Crystal record: K2SrZn2S4 (C2/m)

The starting structure is a calculated one from the Alexandria database (agm004563860).

VASP relaxed the cell in HSE06, with PBE PAW potentials (S, K_sv, Zn, Sr_sv), a 450 eV cutoff, Gaussian smearing of 0.02 eV, 25% exact exchange screened at 0.2 1/Å, and energies, forces and stresses corrected to twice the k-points along each axis by r2SCAN's change. That geometry also served for LAK (VASP). A copy was also relaxed with r2SCAN (VASP) and the machine-learned potential SevenNet-0+D3(BJ).

Computing times, on virtual CPUs of a shared Intel Xeon server
Method | k-points | One run
HSE06 (VASP) | 4×2×4 | 7.1 min on 16 CPUs
r2SCAN (VASP) | 7×4×7 | 3.4 min on 6 CPUs
LAK (VASP) | 7×4×7 | 8.8 min on 4 CPUs
MVS (VASP) | 7×4×7 | 4.1 min on 4 CPUs
HSE03 (VASP) | 4×2×4 | 4.1 min on 16 CPUs
SevenNet-0+D3(BJ) | n/a | under 1 s on 1 CPU
One run is the wall time to compute the 9-atom cell from scratch, at fixed geometry with those k-points, plus any analysis of its bands, orbitals and charges, which differs between methods. Semilocal runs correct the energies, forces and stresses of HSE06 (VASP) for a coarse k-mesh, and a single run's time leaves them out.

The formation energy's elemental references include the S8 molecule. The HSE06 k-mesh is coarse, which can put its gap about 0.05 eV off.

The crystal is monoclinic (C2/m). Its primitive cell in extended XYZ format, in Å:
9
Lattice="0 4.0409 0 -3.2352 0 7.3313 7.9119 -2.0204 -0.0304" pbc="T T T"
S 2.858 0 1.157
S 1.819 2.02 6.144
S 6.757 0 1.751
S -2.08 2.02 5.55
K 0.1 0 4.083
K 4.577 2.02 3.218
Zn 5.088 0 0.195
Zn -0.411 2.02 7.106
Sr 0 0 0

At 0 K, SevenNet-0+D3(BJ) finds no imaginary vibration in a supercell of 18 atoms.

Band gap (eV): HSE06 gives 3.20, r2SCAN gives 2.65, LAK gives 2.76
Formation energy (eV/atom): HSE06 gives −1.350, r2SCAN gives −1.450, SevenNet-0+D3(BJ) gives −1.355
Volume per atom (Å³): HSE06 gives 26.00, r2SCAN gives 25.55, SevenNet-0+D3(BJ) gives 24.55
Bulk modulus (GPa): SevenNet-0+D3(BJ) gives 29
Harmonic-mean electron mass (m_e): r2SCAN gives 0.313
Harmonic-mean hole mass (m_e): r2SCAN gives 0.96

In HSE06 the gap is indirect; the valence edge is mainly S p; the conduction edge is mainly S s and Zn s.